Relaxed structures: Zn5Sn

In Zn5Sn, every Sn atom was replaced by Sb or Pb. Each began in the structure of Zn5Sn, and the atoms and the lattice relaxed within its symmetry.

Zn5Sb (R32), unstable to distortion according to a learned potential, relaxed in PBE (VASP):
{"group": "R32", "cell": {"a": 4.487, "c": 20.459}, "sites": [["Sb", "3a", 0, 0, 0], ["Zn", "6c", 0, 0, 0.2786], ["Zn", "9e", 0, 0.6696, 0.5]]}
